Ge4Se3Te (P4mm)

Ge4Se3Te was modelled from Pb4Se3Te (Pm; itself made from PbSe by substitution) by replacing Pb by Ge.

We optimised the atoms and lattice with plane-wave rev-vdW-DF2 in VASP, keeping the symmetry. We then ran the hybrid HSE06 (VASP) on the result.

Computing times, on virtual CPUs of a shared Intel Xeon server
Method | k-points | One run
rev-vdW-DF2 (VASP) | 7×7×3 | not given
r2SCAN (GPAW) | 7×7×3 | 2.8 min on 2 CPUs
HSE06 (VASP) | 4×4×2 | not given
One run is the wall time to compute the 8-atom cell from scratch, at fixed geometry with those k-points, plus any analysis of its bands, orbitals and charges, which differs between methods.

A machine-learned potential finds that this structure, once disturbed, distorts and gains at least 8 meV per atom. Spin-orbit coupling is left out of the properties listed below, though the crystal holds Te.

data_Ge4Se3Te
_symmetry_space_group_name_H-M 'P4mm'
_symmetry_Int_Tables_number 99
_cell_length_a 4.066
_cell_length_b 4.066
_cell_length_c 11.651
_cell_angle_alpha 90
_cell_angle_beta 90
_cell_angle_gamma 90
loop_
_atom_site_label
_atom_site_fract_x
_atom_site_fract_y
_atom_site_fract_z
Se1 0.5 0.5 0.8861
Se2 0 0 0.6404
Se3 0 0 0.1316
Te1 0.5 0.5 0.3876
Ge1 0.5 0.5 0.1096
Ge2 0.5 0.5 0.6273
Ge3 0 0 0.8631
Ge4 0 0 0.3543

Property | rev-vdW-DF2 | HSE06
Band gap (eV) | 0.36 | 0.58
Formation energy (eV/atom) | −0.197 | n/a
Volume per atom (Å³) | 24.07 | n/a
Harmonic-mean electron mass (m_e) | 0.201 | n/a
Harmonic-mean hole mass (m_e) | 0.10 | n/a
Highest TO phonon at Γ (cm⁻¹) | 195 | n/a

In rev-vdW-DF2 the gap is indirect; the valence edge is mainly Ge s, Te p and Se p; the conduction edge is mainly Ge p.

A sample of this composition has been made, with a cell that fits R3m (Shekhawat et al., 2021).

The polar vibrations of monochalcogenides of Ge, Sn or Pb are sensitive to the pseudopotential, the basis and, with a narrow gap or none, the k-mesh. Under one functional, two programs can differ on them by tens of cm⁻¹, and even on whether the cell is stable, so a difference between methods needn't come from the functional. At 0 K, rev-vdW-DF2 finds it unstable, with imaginary vibration at the zone centre (down to 62i cm⁻¹).